Relaxed structures: Hf2STe3

Biaxial strain was applied to Hf2STe3 in the (100) plane. Positive strain is tensile. Indices refer to the conventional cell of the ordered crystal (C2/m). The atoms and the rest of the lattice relaxed, so that the only stress is the imposed one.

Hf2STe3 (C2/m), relaxed in r2SCAN+D3(BJ) (VASP) (doubtful: the result may have an error that comes from the set-up or the analysis):
{"group": "C2/m", "cell": {"a": 17.537, "b": 3.882, "c": 13.382, "beta": 127.38}, "sites": [["Hf", "4i", 0.2477, 0.5, 0.3684], ["Hf", "4i", 0.2482, 0, 0.1273], ["S", "4i", 0.1621, 0, 0.7234], ["Te", "4i", 0.1157, 0, 0.1864], ["Te", "4i", 0.1212, 0.5, 0.932], ["Te", "4i", 0.1236, 0.5, 0.4467]]}

Hf2STe3 (C2/m), relaxed in rev-vdW-DF2 (VASP) (doubtful: the result may have an error that comes from the set-up or the analysis):
{"group": "C2/m", "cell": {"a": 17.378, "b": 3.841, "c": 13.299, "beta": 127.24}, "sites": [["Hf", "4i", 0.2492, 0.5, 0.8705], ["Hf", "4i", 0.2495, 0.5, 0.3699], ["S", "4i", 0.1564, 0, 0.719], ["Te", "4i", 0.1144, 0, 0.1856], ["Te", "4i", 0.1187, 0.5, 0.9326], ["Te", "4i", 0.1191, 0.5, 0.4418]]}

Hf2STe3 (C2/m), +1% biaxial strain in the (100) plane, relaxed in r2SCAN+D3(BJ) (VASP) (doubtful: the result may have an error that comes from the set-up or the analysis):
{"group": "C2/m", "cell": {"a": 17.516, "b": 3.92, "c": 13.517, "beta": 127.77}, "sites": [["Hf", "4i", 0.2487, 0.5, 0.3687], ["Hf", "4i", 0.2489, 0, 0.128], ["S", "4i", 0.1621, 0, 0.7237], ["Te", "4i", 0.1167, 0, 0.1875], ["Te", "4i", 0.1219, 0.5, 0.9335], ["Te", "4i", 0.124, 0.5, 0.4466]]}

Hf2STe3 (C2/m), +1% biaxial strain in the (100) plane, relaxed in rev-vdW-DF2 (VASP) (doubtful: the result may have an error that comes from the set-up or the analysis):
{"group": "C2/m", "cell": {"a": 17.366, "b": 3.88, "c": 13.433, "beta": 127.64}, "sites": [["Hf", "4i", 0.2487, 0.5, 0.8699], ["Hf", "4i", 0.2498, 0, 0.6299], ["S", "4i", 0.1567, 0, 0.7194], ["Te", "4i", 0.1152, 0, 0.1864], ["Te", "4i", 0.1194, 0.5, 0.9338], ["Te", "4i", 0.1197, 0.5, 0.4418]]}

Hf2STe3 (C2/m), +2% biaxial strain in the (100) plane, relaxed in r2SCAN+D3(BJ) (VASP) (doubtful: the result may have an error that comes from the set-up or the analysis):
{"group": "C2/m", "cell": {"a": 17.526, "b": 3.959, "c": 13.651, "beta": 128.25}, "sites": [["Hf", "4i", 0.2494, 0, 0.1285], ["Hf", "4i", 0.2496, 0.5, 0.3689], ["S", "4i", 0.1621, 0, 0.7238], ["Te", "4i", 0.1176, 0, 0.1881], ["Te", "4i", 0.1226, 0.5, 0.9345], ["Te", "4i", 0.1245, 0.5, 0.4462]]}

Hf2STe3 (C2/m), +2% biaxial strain in the (100) plane, relaxed in rev-vdW-DF2 (VASP) (doubtful: the result may have an error that comes from the set-up or the analysis):
{"group": "C2/m", "cell": {"a": 17.29, "b": 3.918, "c": 13.566, "beta": 127.84}, "sites": [["Hf", "4i", 0.2478, 0.5, 0.8691], ["Hf", "4i", 0.2487, 0, 0.6295], ["S", "4i", 0.1565, 0, 0.7201], ["Te", "4i", 0.1163, 0, 0.1883], ["Te", "4i", 0.12, 0.5, 0.4422], ["Te", "4i", 0.1201, 0.5, 0.9361]]}

Hf2STe3 (C2/m), +3% biaxial strain in the (100) plane, relaxed in r2SCAN+D3(BJ) (VASP) (doubtful: the result may have an error that comes from the set-up or the analysis):
{"group": "C2/m", "cell": {"a": 17.512, "b": 3.998, "c": 13.784, "beta": 128.67}, "sites": [["Hf", "4i", 0.2493, 0, 0.6308], ["Hf", "4i", 0.2499, 0.5, 0.8707], ["S", "4i", 0.162, 0, 0.7239], ["Te", "4i", 0.1186, 0, 0.189], ["Te", "4i", 0.1233, 0.5, 0.9359], ["Te", "4i", 0.125, 0.5, 0.4459]]}

Hf2STe3 (C2/m), +3% biaxial strain in the (100) plane, relaxed in rev-vdW-DF2 (VASP) (doubtful: the result may have an error that comes from the set-up or the analysis):
{"group": "C2/m", "cell": {"a": 17.273, "b": 3.957, "c": 13.699, "beta": 128.26}, "sites": [["Hf", "4i", 0.2473, 0.5, 0.8685], ["Hf", "4i", 0.2476, 0, 0.6293], ["S", "4i", 0.1566, 0, 0.7205], ["Te", "4i", 0.1172, 0, 0.1892], ["Te", "4i", 0.1205, 0.5, 0.442], ["Te", "4i", 0.1207, 0.5, 0.9373]]}

Hf2STe3 (C2/m), +3% biaxial strain in the (100) plane, other dimensions held, relaxed in r2SCAN+D3(BJ) (VASP) (doubtful: the result may have an error that comes from the set-up or the analysis):
{"group": "C2/m", "cell": {"a": 17.741, "b": 3.998, "c": 13.785, "beta": 128.23}, "sites": [["Hf", "4i", 0.248, 0, 0.1275], ["Hf", "4i", 0.2488, 0.5, 0.3677], ["S", "4i", 0.1659, 0, 0.7269], ["Te", "4i", 0.1188, 0, 0.1889], ["Te", "4i", 0.1246, 0.5, 0.9349], ["Te", "4i", 0.1279, 0.5, 0.4493]]}

Hf2STe3 (C2/m), +3% biaxial strain in the (100) plane, other dimensions held, relaxed in rev-vdW-DF2 (VASP) (doubtful: the result may have an error that comes from the set-up or the analysis):
{"group": "C2/m", "cell": {"a": 17.57, "b": 3.957, "c": 13.699, "beta": 128.06}, "sites": [["Hf", "4i", 0.2497, 0.5, 0.8707], ["Hf", "4i", 0.2499, 0, 0.631], ["S", "4i", 0.1609, 0, 0.7232], ["Te", "4i", 0.1172, 0, 0.188], ["Te", "4i", 0.122, 0.5, 0.9351], ["Te", "4i", 0.1238, 0.5, 0.4449]]}
